Relaxed structures from a DFT study of As on O's site in HfZrO4 (Cmmm)

They can include metastable forms and reference structures, such as a clean host or a free molecule. Learned potentials proposed many of the starting structures, and made any amorphous part.

A periodic cell (AsHf12O47Zr12, charge -1), relaxed in r2SCAN:
72
Lattice="6.855 -6.8707 0 -6.855 -6.8707 0 0 0 -9.7154" pbc="T T T"
O 2.063 -6.877 -9.714
As -4.822 -6.083 -9.71
Hf -3.498 -3.674 -9.714
Zr -0.058 -10.33 -8.093
O -3.392 -8.994 -8.096
O 3.381 -9.015 -8.137
Zr 3.376 -6.929 -8.065
O -0.018 -5.562 -8.104
O 3.405 -4.771 -8.086
Zr -0.077 -3.46 -8.092
O -0.063 -1.327 -8.104
O -0.291 -12.393 -8.027
O -0.04 -8.183 -8.043
Zr -3.183 -6.922 -8.03
O -3.041 -4.728 -7.939
O 1.358 -10.36 -6.525
Hf -3.427 -10.305 -6.473
O -4.758 -6.86 -6.514
O 2.086 -6.859 -6.46
O 4.761 -6.934 -6.475
Hf -6.825 -6.846 -6.498
Hf -3.392 -3.4 -6.477
O 1.356 -3.426 -6.532
O -1.348 -10.244 -6.423
Hf 0.027 -6.846 -6.447
O -1.303 -3.326 -6.404
O -2.021 -6.86 -6.316
O -0.001 -12.408 -4.858
Zr 0.057 -10.29 -4.858
O -3.511 -8.982 -4.857
O 3.407 -8.95 -4.857
O 0.103 -8.19 -4.858
Zr 3.479 -6.866 -4.858
Zr -3.519 -6.829 -4.856
O 0.069 -5.504 -4.856
O 3.43 -4.755 -4.857
O -3.46 -4.729 -4.856
Zr 0.086 -3.377 -4.857
O 0.06 -1.281 -4.858
O -2.022 -6.868 -3.395
O -1.348 -10.245 -3.291
O 2.086 -6.86 -3.255
Hf 0.025 -6.848 -3.268
O -1.302 -3.327 -3.309
O 1.358 -10.358 -3.191
Hf -3.426 -10.303 -3.241
Hf 3.463 -10.269 -3.237
O -4.759 -6.858 -3.198
O 4.76 -6.93 -3.238
Hf -6.826 -6.846 -3.221
O 1.357 -3.426 -3.183
O -3.044 -4.729 -1.776
O -0.285 -12.396 -1.686
O -0.036 -8.184 -1.67
Zr -3.187 -6.916 -1.681
Zr -0.056 -10.33 -1.622
O -3.392 -8.993 -1.619
O 3.381 -9.015 -1.577
Zr 3.373 -6.93 -1.649
O -0.019 -5.562 -1.611
O 3.404 -4.771 -1.628
Zr -0.076 -3.462 -1.622
O -0.065 -1.328 -1.614
O -1.389 -10.279 0
O 1.28 -10.138 0
O -1.987 -6.987 0.001
Hf 6.593 -6.97 -0.003
Hf 0.052 -6.942 0.001
O 4.625 -6.823 0
Hf 3.376 -3.48 0
O -1.376 -3.404 0
O 1.307 -3.42 0.001

A periodic cell (AsHf12O47Zr12, charge +1), relaxed in r2SCAN:
72
Lattice="6.855 -6.8707 0 -6.855 -6.8707 0 0 0 -9.7154" pbc="T T T"
O 1.459 -10.942 -9.711
Hf -3.424 -10.271 -9.713
Hf 0.012 -6.963 -9.714
O 2.024 -6.795 -9.712
As -4.978 -5.95 -9.709
O 1.366 -3.461 -9.713
Hf -3.279 -3.443 -9.713
O 3.331 -8.957 -8.153
O -3.441 -8.913 -8.113
O 0.051 -8.25 -8.09
Zr 3.326 -6.824 -8.059
O -0.055 -5.591 -8.094
O 3.442 -4.706 -8.084
Zr 0.036 -3.502 -8.072
O 0.012 -1.359 -8.1
O -0.326 -12.444 -8.045
Zr -0.098 -10.407 -8.035
Zr -3.198 -6.819 -8
O -3.107 -4.681 -8.013
O 1.359 -10.388 -6.524
Hf -3.432 -10.249 -6.462
Hf 3.459 -10.236 -6.48
O 4.746 -6.94 -6.499
O -4.765 -6.814 -6.507
O 1.366 -3.443 -6.485
O -1.309 -3.349 -6.457
Hf 0.01 -0.012 -6.492
O -1.337 -10.261 -6.437
Hf 0.031 -6.894 -6.447
O 2.075 -6.822 -6.437
O -2.034 -6.853 -6.346
O -0.028 -12.433 -4.858
Zr 0.089 -10.328 -4.858
O -3.472 -8.935 -4.856
O 3.398 -8.933 -4.859
O 0.075 -8.228 -4.857
Zr -3.532 -6.796 -4.859
Zr 3.505 -6.825 -4.857
O 0.032 -5.548 -4.857
O -3.43 -4.692 -4.857
O 3.46 -4.71 -4.857
Zr 0.007 -3.426 -4.858
O 0.033 -1.315 -4.858
O -2.037 -6.852 -3.363
O -1.335 -10.263 -3.274
Hf -3.431 -10.247 -3.251
Hf 0.028 -6.896 -3.268
O 2.074 -6.822 -3.281
O -1.308 -3.348 -3.256
O 1.359 -10.388 -3.192
Hf 3.459 -10.234 -3.237
O 4.743 -6.939 -3.212
O -4.766 -6.814 -3.205
O 1.367 -3.444 -3.231
Hf 0.007 -0.012 -3.229
O -0.318 -12.447 -1.669
Zr -0.094 -10.406 -1.679
Zr -3.208 -6.817 -1.71
Zr 3.315 -6.823 -1.653
O -3.107 -4.68 -1.702
O 3.326 -8.96 -1.559
O -3.442 -8.914 -1.601
O 0.056 -8.25 -1.624
O -0.05 -5.591 -1.621
O 3.436 -4.707 -1.629
Zr 0.04 -3.503 -1.643
O 0.014 -1.361 -1.62
O -1.315 -10.228 -0.002
Hf 6.496 -7.089 -0.006
O -2.052 -6.97 0
O 4.574 -6.841 -0.002
O -1.277 -3.316 -0.001

A periodic cell (AsHf12O47Zr12, charge +3), relaxed in r2SCAN:
72
Lattice="6.855 -6.8707 0 -6.855 -6.8707 0 0 0 -9.7154" pbc="T T T"
O 1.289 -10.269 -9.658
Hf 3.394 -10.297 -9.659
O 2.145 -6.853 -9.677
O 4.772 -6.926 -9.708
O 1.265 -3.564 -9.669
Hf 3.3 -3.633 -9.666
O -1.403 -3.4 -9.712
O -1.918 -7.009 -9.561
Hf 0.147 -6.66 -9.617
O -0.018 -12.343 -8.15
O 0.123 -1.231 -8.153
Zr -0.098 -10.181 -8.087
O -3.548 -8.986 -8.147
O 3.376 -9.029 -8.055
O 0.095 -8.121 -8.076
O -3.481 -4.851 -8.127
Zr -0.071 -3.344 -8.063
Zr 3.471 -6.928 -8.041
O -0.02 -5.474 -8.002
O 3.466 -4.798 -8.015
Zr -3.222 -6.928 -7.927
Hf 0.077 -13.635 -6.501
Hf 3.324 -10.384 -6.46
O 1.241 -10.302 -6.459
O -1.43 -10.152 -6.475
O 2.135 -6.869 -6.456
O 4.843 -6.937 -6.488
O -1.431 -3.395 -6.48
O 1.279 -3.383 -6.461
Hf 3.335 -3.393 -6.453
O -4.705 -6.853 -6.434
O -2.047 -6.948 -6.362
Hf 0.088 -6.858 -6.442
O -0.089 -12.345 -4.851
O 3.377 -9.035 -4.866
Zr 3.507 -6.933 -4.884
O 0.004 -5.475 -4.896
O 3.476 -4.803 -4.904
Zr -0.098 -3.357 -4.87
O 0.048 -1.252 -4.867
Zr -0.122 -10.195 -4.845
O -3.544 -9.015 -4.767
O 0.101 -8.129 -4.821
O -3.436 -4.808 -4.829
Zr -3.455 -6.921 -4.72
O 1.284 -10.287 -3.285
Hf 3.383 -10.324 -3.265
O -1.937 -6.999 -3.295
O 2.146 -6.836 -3.258
Hf 6.773 -6.834 -3.282
Hf 0.141 -6.681 -3.291
Hf 3.293 -3.635 -3.252
O 1.258 -3.535 -3.26
O 4.761 -6.952 -3.222
O -1.408 -3.407 -3.205
O -1.47 -9.99 -3.064
O -4.848 -6.682 -3.122
O -0.173 -12.35 -1.644
Zr 0.127 -10.343 -1.611
O -3.752 -9.216 -1.595
O 3.363 -9.047 -1.608
Zr -2.128 -8.086 -1.579
O -0.003 -8.089 -1.594
Zr 3.418 -6.967 -1.62
O -0.012 -5.496 -1.599
O 3.436 -4.88 -1.599
O -3.687 -4.763 -1.58
Zr -0.038 -3.369 -1.607
O 0.038 -1.27 -1.608
As -4.235 -6.49 -1.396
O -1.463 -10.005 -0.135
Hf 6.738 -6.808 -0.019

A periodic cell (AsHf12O47Zr12, atomic moments summing to 0.7 μB), relaxed in r2SCAN:
72
Lattice="6.855 -6.8707 0 -6.855 -6.8707 0 0 0 -9.7154" pbc="T T T"
O 1.268 -10.084 -9.711
O 2.067 -6.88 -9.71
As -4.837 -5.995 -9.66
O 1.308 -3.436 -9.714
O -0.199 -12.399 -8.051
Zr -0.07 -10.305 -8.09
O -3.396 -8.996 -8.103
O 3.398 -9.012 -8.133
Zr 3.384 -6.925 -8.063
O -0.04 -5.566 -8.103
O 3.404 -4.776 -8.083
Zr -0.069 -3.465 -8.095
O -0.047 -1.327 -8.112
O -0.087 -8.169 -8.036
Zr -3.078 -6.972 -8.003
O -3.145 -4.765 -7.952
O -4.726 -6.872 -6.567
O 1.344 -10.334 -6.523
Hf 3.443 -10.28 -6.479
Hf -6.811 -6.853 -6.502
O 2.098 -6.859 -6.456
O 4.784 -6.913 -6.483
O 1.344 -3.438 -6.526
Hf 3.413 -3.449 -6.467
O -1.362 -10.262 -6.426
Hf 0.052 -6.838 -6.435
O -1.321 -3.357 -6.422
O -2.017 -6.857 -6.287
O 0.04 -12.416 -4.861
Zr 0.045 -10.289 -4.857
O -3.521 -8.976 -4.86
O 3.415 -8.952 -4.865
O 0.097 -8.19 -4.858
Zr 3.5 -6.868 -4.859
Zr -3.559 -6.831 -4.862
O 3.429 -4.756 -4.852
O -3.478 -4.737 -4.855
Zr 0.061 -3.386 -4.858
O 0.086 -1.284 -4.862
O 0.06 -5.508 -4.848
O -2.03 -6.886 -3.386
O -1.358 -10.252 -3.284
Hf 0.044 -6.854 -3.269
O 2.094 -6.863 -3.264
O -1.317 -3.338 -3.294
O 1.347 -10.34 -3.193
Hf 3.446 -10.267 -3.245
O 4.776 -6.924 -3.231
Hf -6.829 -6.847 -3.224
O 1.346 -3.433 -3.192
Hf 3.417 -3.428 -3.242
O -4.743 -6.85 -3.147
O -3.119 -4.75 -1.776
O -0.224 -12.405 -1.674
O -0.051 -8.179 -1.67
Zr -3.148 -6.923 -1.716
Zr 3.368 -6.919 -1.652
Zr -0.062 -10.317 -1.621
O -3.413 -8.98 -1.606
O 3.388 -9.006 -1.585
O -0.024 -5.566 -1.613
O 3.402 -4.77 -1.635
Zr -0.065 -3.47 -1.623
O -0.023 -1.325 -1.608
O -1.395 -10.294 -0.001
O -1.988 -6.981 -0.017
Hf 6.574 -6.985 -0.01
Hf 0.062 -6.938 -0.002
O 4.626 -6.807 -0.003
Hf -3.499 -3.614 -0.007
Hf 3.374 -3.498 -0.002
O -1.382 -3.411 -0.002

A periodic cell (AsHf12O47Zr12, charge +2, atomic moments summing to 0.6 μB), relaxed in r2SCAN:
72
Lattice="6.855 -6.8707 0 -6.855 -6.8707 0 0 0 -9.7154" pbc="T T T"
O 1.285 -10.271 -9.671
O 2.176 -6.864 -9.708
O 4.773 -6.914 -9.693
Hf 3.307 -3.65 -9.679
O 1.271 -3.562 -9.681
O -1.397 -3.41 -9.706
Hf 3.395 -10.298 -9.647
Hf 0.192 -6.648 -9.623
O -1.816 -7.02 -9.495
O -3.56 -8.998 -8.169
O 0.118 -1.228 -8.162
O -0.037 -12.331 -8.14
Zr -0.073 -10.167 -8.085
O 3.366 -9.019 -8.051
O 0.167 -8.122 -8.075
O -3.46 -4.808 -8.087
Zr -0.057 -3.338 -8.064
Zr -3.3 -6.911 -7.993
Zr 3.444 -6.93 -8.036
O 0.048 -5.461 -8.003
O 3.454 -4.802 -8.021
Hf 0.063 -13.64 -6.493
O -1.425 -10.149 -6.495
O -4.728 -6.858 -6.456
O 4.827 -6.943 -6.5
O -1.423 -3.387 -6.493
O 1.281 -3.371 -6.45
Hf 3.339 -3.39 -6.466
Hf 3.335 -10.368 -6.441
O 1.247 -10.303 -6.45
O -2.042 -6.931 -6.446
Hf 0.051 -6.854 -6.448
O 2.127 -6.875 -6.439
O -0.134 -12.337 -4.872
Zr 3.51 -6.94 -4.877
O -0.006 -5.48 -4.884
O 3.464 -4.804 -4.909
Zr -0.108 -3.356 -4.866
O -0.028 -1.266 -4.887
Zr -0.135 -10.212 -4.848
O -3.498 -9.03 -4.796
O 3.379 -9.044 -4.823
O 0.069 -8.134 -4.824
O -3.394 -4.797 -4.843
Zr -3.443 -6.92 -4.728
O -4.871 -6.735 -3.368
Hf -0.005 -13.702 -3.28
O 1.278 -10.303 -3.284
Hf 0.134 -6.706 -3.289
Hf 3.305 -3.615 -3.267
O 1.262 -3.498 -3.269
O -1.957 -6.975 -3.233
O 4.777 -6.95 -3.242
O 2.144 -6.855 -3.245
Hf -3.482 -3.505 -3.24
O -1.413 -3.438 -3.192
O -1.464 -10.014 -3.087
O -0.223 -12.334 -1.657
Zr 0.099 -10.337 -1.62
O -3.731 -9.221 -1.595
O 3.384 -9.059 -1.608
O -0.026 -8.092 -1.593
Zr 3.477 -6.977 -1.64
O 0.012 -5.492 -1.607
O 3.441 -4.881 -1.619
Zr -0.036 -3.364 -1.613
O 0.018 -1.272 -1.603
Zr -2.165 -8.024 -1.516
O -3.711 -4.786 -1.523
As -4.312 -6.484 -1.095
O -1.468 -9.995 -0.128
Hf 6.747 -6.785 -0.017

A periodic cell (AsHf12O47Zr12, charge +5), relaxed in r2SCAN:
72
Lattice="6.855 -6.8707 0 -6.855 -6.8707 0 0 0 -9.7154" pbc="T T T"
O -2.009 -6.985 -9.705
O 2.09 -6.825 -9.654
O 1.271 -3.583 -9.656
Hf 3.293 -3.63 -9.66
O 1.328 -10.249 -9.627
Hf 3.435 -10.236 -9.64
Hf 6.586 -6.955 -9.636
Hf 0.099 -6.642 -9.61
O -0.016 -12.381 -8.19
O -3.528 -8.974 -8.162
O -3.475 -4.84 -8.163
Zr -0.093 -10.208 -8.087
O 0.023 -8.127 -8.104
O 0.095 -1.267 -8.093
O 3.385 -9.012 -8.043
Zr -3.224 -6.919 -7.959
Zr 3.403 -6.901 -8.007
O -0.075 -5.501 -7.988
O 3.469 -4.784 -8.017
Zr -0.067 -3.39 -8.045
Hf 0.087 -13.601 -6.494
Hf 3.329 -10.399 -6.468
O 1.234 -10.327 -6.46
O -1.417 -10.181 -6.481
O 4.84 -6.897 -6.504
O -1.432 -3.42 -6.482
O 1.286 -3.404 -6.455
Hf 3.346 -3.375 -6.455
O -2.057 -6.954 -6.385
Hf 0.072 -6.91 -6.438
O 2.115 -6.865 -6.417
O -4.693 -6.836 -6.443
O 3.402 -9.004 -4.899
Zr 3.542 -6.894 -4.883
O -0.053 -5.5 -4.907
O 3.498 -4.783 -4.901
Zr -0.1 -3.408 -4.882
O 0.038 -1.275 -4.891
O -0.094 -12.384 -4.8
Zr -0.127 -10.222 -4.845
O -3.505 -9.002 -4.762
O 0.035 -8.149 -4.799
Zr -3.398 -6.91 -4.75
O -3.407 -4.794 -4.815
O 1.312 -10.295 -3.31
Hf 3.421 -10.247 -3.312
Hf 6.751 -6.959 -3.331
O 2.123 -6.828 -3.297
Hf 0.115 -6.674 -3.307
Hf 3.29 -3.624 -3.258
O 1.267 -3.542 -3.276
O -1.984 -6.997 -3.184
O 4.77 -6.899 -3.155
O -1.388 -3.365 -3.19
O -4.816 -6.718 -3.143
O -1.427 -10.041 -3
Zr 0.246 -10.26 -1.608
O -3.749 -9.158 -1.594
O 3.325 -9.025 -1.614
Zr -2.045 -8.206 -1.583
O 0.053 -8.124 -1.594
Zr 3.298 -6.941 -1.624
O -0.003 -5.505 -1.608
O 3.42 -4.859 -1.598
O -3.709 -4.749 -1.623
Zr 0.002 -3.393 -1.608
O 0.078 -1.263 -1.58
O 0.42 -12.441 -1.507
As -4.636 -6.205 -1.47
O -1.426 -10.035 -0.193
O 4.688 -6.926 -0.004
O -1.381 -3.364 -0.01

A periodic cell (AsHf12O47Zr12, charge +4, atomic moments summing to 0.7 μB), relaxed in r2SCAN:
72
Lattice="6.855 -6.8707 0 -6.855 -6.8707 0 0 0 -9.7154" pbc="T T T"
O 1.309 -10.275 -9.654
Hf 3.415 -10.266 -9.652
O 2.12 -6.834 -9.67
Hf 6.647 -6.847 -9.714
O 1.271 -3.575 -9.669
Hf 3.296 -3.636 -9.67
O -1.964 -6.993 -9.643
Hf 0.128 -6.641 -9.62
O -0.024 -12.351 -8.17
O -3.535 -8.979 -8.163
O -3.475 -4.852 -8.153
Zr -0.091 -10.186 -8.093
O 3.379 -9.025 -8.056
O 0.059 -8.113 -8.096
Zr -0.066 -3.347 -8.063
O 0.119 -1.236 -8.142
Zr 3.44 -6.919 -8.03
O -0.046 -5.479 -8.002
O 3.475 -4.794 -8.024
Zr -3.212 -6.93 -7.937
Hf 0.082 -13.625 -6.5
Hf 3.333 -10.397 -6.47
O 1.243 -10.305 -6.468
O -1.42 -10.159 -6.485
O 4.844 -6.924 -6.503
O -1.428 -3.398 -6.488
O 1.287 -3.388 -6.466
Hf 3.345 -3.389 -6.462
O -2.045 -6.951 -6.371
Hf 0.088 -6.867 -6.443
O 2.13 -6.866 -6.444
O -4.693 -6.843 -6.447
Zr -0.118 -10.201 -4.854
O 3.388 -9.021 -4.893
Zr 3.53 -6.916 -4.891
O -0.023 -5.479 -4.903
O 3.492 -4.794 -4.909
Zr -0.091 -3.362 -4.88
O 0.053 -1.25 -4.871
O -0.094 -12.354 -4.836
O -3.524 -9.01 -4.772
O 0.07 -8.131 -4.818
O -3.416 -4.804 -4.829
Zr -3.421 -6.921 -4.749
O 1.304 -10.297 -3.304
Hf 3.405 -10.28 -3.303
Hf 6.757 -6.86 -3.285
O 2.135 -6.831 -3.287
Hf 0.129 -6.675 -3.304
Hf 3.294 -3.631 -3.261
O 1.267 -3.538 -3.274
O -1.965 -7.003 -3.235
O 4.758 -6.948 -3.197
O -1.396 -3.382 -3.204
O -4.826 -6.68 -3.134
O -1.453 -9.999 -3.039
O -0.052 -12.381 -1.612
Zr 0.183 -10.356 -1.62
O -3.744 -9.185 -1.603
O 3.339 -9.045 -1.617
Zr -2.053 -8.173 -1.579
O 0.031 -8.11 -1.601
Zr 3.352 -6.96 -1.631
O -0.003 -5.496 -1.611
O 3.436 -4.873 -1.606
O -3.672 -4.772 -1.606
Zr -0.017 -3.373 -1.615
O 0.086 -1.266 -1.595
As -4.291 -6.413 -1.457
O -1.451 -9.999 -0.172
O 4.725 -6.947 -0.005
O -1.392 -3.384 -0.011

A periodic cell (AsHf12O47Zr12, charge -1), relaxed in r2SCAN:
72
Lattice="6.855 -6.8707 0 -6.855 -6.8707 0 0 0 -9.7154" pbc="T T T"
O 2.124 -6.833 -9.676
O -1.316 -3.419 -9.706
As -0.751 -12.316 -8.094
Zr 0.164 -10.037 -8.098
O 3.408 -8.959 -8.099
O -3.447 -8.933 -8.099
O -0.079 -8.056 -8.099
Zr -3.375 -6.819 -8.098
Zr 3.689 -6.791 -8.097
O 0.039 -5.525 -8.098
O -3.438 -4.721 -8.098
O 3.28 -4.686 -8.099
Zr 0.092 -3.487 -8.098
O 0.128 -1.403 -8.1
Hf -3.391 -10.241 -6.478
O 1.378 -10.236 -6.458
Hf 3.47 -10.237 -6.473
O -4.762 -6.906 -6.479
O -2.061 -6.833 -6.469
O 2.124 -6.832 -6.522
O -1.317 -3.418 -6.492
O -1.355 -10.014 -6.41
Hf 0.062 -6.831 -6.45
O 1.352 -3.394 -6.427
Hf 0.047 -0.238 -6.406
O 4.764 -7.265 -6.317
O 0 -12.455 -4.888
Zr -0.03 -10.356 -4.883
O 0.068 -8.187 -4.862
Zr -3.42 -6.867 -4.859
Zr 3.398 -6.899 -4.863
O -3.424 -4.769 -4.906
O 3.495 -4.762 -4.907
O -3.482 -8.976 -4.809
O 3.361 -9.022 -4.795
O 0 -5.56 -4.843
Zr -0.012 -3.478 -4.837
O 0.018 -1.396 -4.717
Hf -0.028 -13.69 -3.244
O 1.312 -10.368 -3.24
O -1.35 -10.304 -3.241
O -2.073 -6.881 -3.241
Hf 0.007 -6.938 -3.241
O 2.063 -6.863 -3.24
O -4.765 -6.791 -3.241
O 4.761 -6.837 -3.241
Hf -3.476 -3.497 -3.241
O -1.374 -3.508 -3.241
O 1.353 -3.547 -3.242
Hf 3.42 -3.48 -3.243
O 0.023 -1.394 -1.765
O -3.482 -8.976 -1.673
O 3.362 -9.022 -1.686
O -0.003 -12.456 -1.596
Zr -0.031 -10.354 -1.599
O 0.065 -8.187 -1.618
Zr -3.42 -6.868 -1.624
Zr 3.397 -6.898 -1.619
O 0.002 -5.56 -1.64
O -3.425 -4.769 -1.576
O 3.494 -4.762 -1.576
Zr -0.012 -3.476 -1.646
O 4.765 -7.261 -0.165
O -1.356 -10.02 -0.07
O 1.351 -3.398 -0.055
Hf 0.045 -0.23 -0.077
Hf -3.392 -10.241 -0.005
O 1.377 -10.238 -0.024
Hf 3.47 -10.237 -0.009
O -4.762 -6.903 -0.004
O -2.062 -6.833 -0.013
Hf 0.062 -6.829 -0.031

A periodic cell (AsHf12O47Zr12, charge +1), relaxed in r2SCAN:
72
Lattice="6.855 -6.8707 0 -6.855 -6.8707 0 0 0 -9.7154" pbc="T T T"
O -4.86 -6.849 -9.7
O 2.049 -6.784 -9.655
O -1.297 -3.387 -9.711
As -0.898 -12.153 -8.104
Zr 0.279 -9.929 -8.088
O 3.305 -9.05 -8.095
O -3.509 -9.02 -8.094
O -0.081 -8.005 -8.095
Zr 3.439 -7.025 -8.096
Zr -3.473 -6.875 -8.098
O -0.057 -5.485 -8.098
O 4.069 -4.857 -8.099
O -3.407 -4.779 -8.097
Zr 0.107 -3.443 -8.095
O 0.079 -1.33 -8.096
O -2.141 -6.865 -6.467
O -4.859 -6.848 -6.494
O 2.05 -6.782 -6.54
O 1.418 -3.5 -6.473
O -1.297 -3.39 -6.482
O 1.403 -10.325 -6.447
Hf -3.315 -10.212 -6.414
O -1.302 -9.975 -6.426
O 4.691 -7.195 -6.39
Hf -0.054 -6.77 -6.443
Hf -3.354 -3.478 -6.448
Hf -0.071 -0.203 -6.375
O -0.068 -12.443 -4.875
Zr 0 -10.328 -4.865
O 0.06 -8.164 -4.883
Zr 3.346 -6.899 -4.857
O -3.406 -4.779 -4.86
O 3.521 -4.767 -4.899
O -3.467 -8.987 -4.825
O 3.369 -9.018 -4.842
Zr -3.492 -6.86 -4.847
O -0.058 -5.543 -4.819
Zr 0.03 -3.477 -4.836
O -0.013 -1.379 -4.75
O -1.332 -10.277 -3.236
O 1.34 -10.333 -3.236
Hf 3.418 -10.306 -3.238
O -2.136 -6.911 -3.239
Hf -0.053 -6.948 -3.239
O 4.703 -6.871 -3.24
O -4.827 -6.823 -3.24
O 2.026 -6.848 -3.239
Hf 6.777 -6.81 -3.24
O -1.338 -3.464 -3.24
O 1.382 -3.521 -3.239
Hf 3.451 -3.504 -3.24
O -3.47 -8.988 -1.655
O -0.057 -5.544 -1.658
O -0.012 -1.38 -1.734
O -0.068 -12.446 -1.605
Zr -0.001 -10.332 -1.601
O 3.366 -9.018 -1.636
O 0.059 -8.165 -1.597
Zr -3.493 -6.861 -1.631
Zr 3.346 -6.898 -1.62
O -3.406 -4.779 -1.617
O 3.521 -4.766 -1.579
Zr 0.027 -3.479 -1.643
Hf -3.317 -10.211 -0.061
O -1.309 -9.97 -0.052
O 4.691 -7.199 -0.089
Hf -0.071 -0.21 -0.106
O 1.4 -10.323 -0.023
O -2.142 -6.868 -0.012
Hf -0.054 -6.777 -0.037
Hf -3.356 -3.475 -0.029
O 1.415 -3.496 -0.006

A periodic cell (AsHf12O47Zr12, charge +3), relaxed in r2SCAN:
72
Lattice="6.855 -6.8707 0 -6.855 -6.8707 0 0 0 -9.7154" pbc="T T T"
O 2.028 -6.807 -9.705
O 1.309 -3.415 -9.681
Hf 3.366 -3.395 -9.706
O 1.357 -10.681 -9.517
As 1.358 -12.303 -8.558
O -3.336 -8.934 -8.094
O 3.317 -8.929 -8.105
O -0.034 -8.107 -8.083
Zr 3.361 -6.806 -8.081
O -0.057 -5.528 -8.091
O 3.412 -4.713 -8.082
O -2.939 -4.621 -8.099
Zr -0.092 -3.472 -8.071
O -0.028 -1.293 -8.094
Zr -0.281 -10.017 -8.032
Zr -3.271 -6.795 -8.025
O 1.287 -10.416 -6.633
Hf 3.439 -10.239 -6.482
O -4.806 -6.977 -6.459
O 4.786 -6.869 -6.503
O 2.061 -6.821 -6.462
O 1.289 -3.407 -6.492
Hf 3.343 -3.388 -6.454
O -1.391 -10.326 -6.419
O -2.07 -6.85 -6.408
Hf 0.019 -6.803 -6.414
O -1.343 -3.258 -6.402
Hf -0.037 -0.279 -6.325
O -0.007 -12.478 -4.952
Zr 0.079 -10.376 -4.881
O 0.026 -8.251 -4.896
Zr 3.434 -6.838 -4.851
O -3.465 -4.731 -4.896
O 3.395 -4.734 -4.865
O -3.45 -8.963 -4.831
O 3.359 -8.967 -4.842
Zr -3.496 -6.85 -4.842
O -0.033 -5.59 -4.796
Zr -0.021 -3.515 -4.818
O -0.008 -1.381 -4.737
O 2.039 -6.866 -3.264
O 1.362 -3.481 -3.255
Hf -0.026 -13.649 -3.241
O -1.316 -10.373 -3.247
O 1.322 -10.422 -3.208
Hf -3.425 -10.292 -3.243
Hf -0.023 -7.009 -3.234
O -2.104 -6.908 -3.226
O -4.799 -6.766 -3.218
O 4.739 -6.825 -3.224
O -1.36 -3.492 -3.22
Hf -3.424 -3.443 -3.233
O 0.019 -1.414 -1.828
Zr -3.412 -6.843 -1.657
O -0.039 -5.601 -1.653
Zr 0.069 -3.531 -1.666
Zr -0.067 -10.411 -1.647
O 3.33 -8.96 -1.63
O -3.473 -8.95 -1.609
O 0.034 -8.277 -1.553
Zr 3.322 -6.822 -1.647
O -3.398 -4.73 -1.552
O 3.396 -4.727 -1.602
O -0.11 -12.512 -1.539
Hf -0.235 -0.397 -0.178
O -1.284 -3.139 -0.078
O -1.365 -10.33 -0.003
O -2.108 -6.875 -0.017
O 4.686 -6.906 -0.006
O -4.968 -6.817 -0.033
Hf -0.02 -6.824 -0.034
Hf -3.291 -3.329 -0.004

A periodic cell (AsHf12O47Zr12, atomic moments summing to 0.6 μB), relaxed in r2SCAN:
72
Lattice="6.855 -6.8707 0 -6.855 -6.8707 0 0 0 -9.7154" pbc="T T T"
O -4.813 -6.885 -9.711
O 2.085 -6.824 -9.661
O -1.314 -3.395 -9.712
As -0.716 -12.265 -8.096
Zr 0.231 -9.953 -8.093
O -3.483 -8.953 -8.096
O 3.351 -8.989 -8.096
O -0.1 -8.016 -8.097
Zr 3.595 -6.885 -8.097
Zr -3.419 -6.838 -8.096
O -0.005 -5.499 -8.097
O -3.432 -4.739 -8.096
O 3.529 -4.74 -8.095
Zr 0.081 -3.458 -8.097
O 0.091 -1.363 -8.097
Hf -3.373 -10.238 -6.464
O -4.812 -6.886 -6.482
O -2.099 -6.838 -6.467
O 2.086 -6.824 -6.532
Hf -3.379 -3.406 -6.46
O -1.314 -3.394 -6.482
O 1.384 -10.265 -6.448
O -1.333 -10.034 -6.447
Hf 0.009 -6.794 -6.445
O 1.367 -3.434 -6.448
Hf -0.006 -0.245 -6.369
O 4.729 -7.237 -6.343
O -0.043 -12.454 -4.889
Zr -0.03 -10.343 -4.879
O 0.044 -8.183 -4.877
Zr -3.458 -6.868 -4.853
Zr 3.362 -6.896 -4.859
O -3.42 -4.771 -4.891
O 3.492 -4.764 -4.901
O -3.472 -8.982 -4.819
O 3.353 -9.019 -4.809
O -0.025 -5.554 -4.825
Zr -0.001 -3.481 -4.83
O 0.007 -1.39 -4.715
Hf -0.057 -13.671 -3.24
O 1.309 -10.364 -3.238
O -1.347 -10.296 -3.238
Hf 3.384 -10.348 -3.238
Hf -0.033 -6.951 -3.24
O -2.106 -6.893 -3.239
O 2.035 -6.868 -3.239
O -4.8 -6.794 -3.24
O 4.728 -6.849 -3.239
O -1.367 -3.489 -3.238
O 1.359 -3.534 -3.239
Hf 3.425 -3.483 -3.239
O 0.009 -1.39 -1.762
O -3.474 -8.981 -1.659
O 3.35 -9.019 -1.668
O -0.024 -5.554 -1.653
O -0.045 -12.454 -1.589
Zr -0.031 -10.342 -1.595
O 0.043 -8.182 -1.601
Zr -3.461 -6.868 -1.625
Zr 3.361 -6.895 -1.619
O -3.421 -4.771 -1.587
O 3.492 -4.764 -1.577
Zr 0 -3.481 -1.648
O 4.728 -7.24 -0.136
Hf -0.01 -0.243 -0.111
O 1.382 -10.267 -0.026
Hf -3.372 -10.237 -0.013
O -1.336 -10.031 -0.031
O -2.1 -6.838 -0.012
Hf 0.008 -6.794 -0.033
Hf -3.38 -3.406 -0.017
O 1.367 -3.435 -0.029
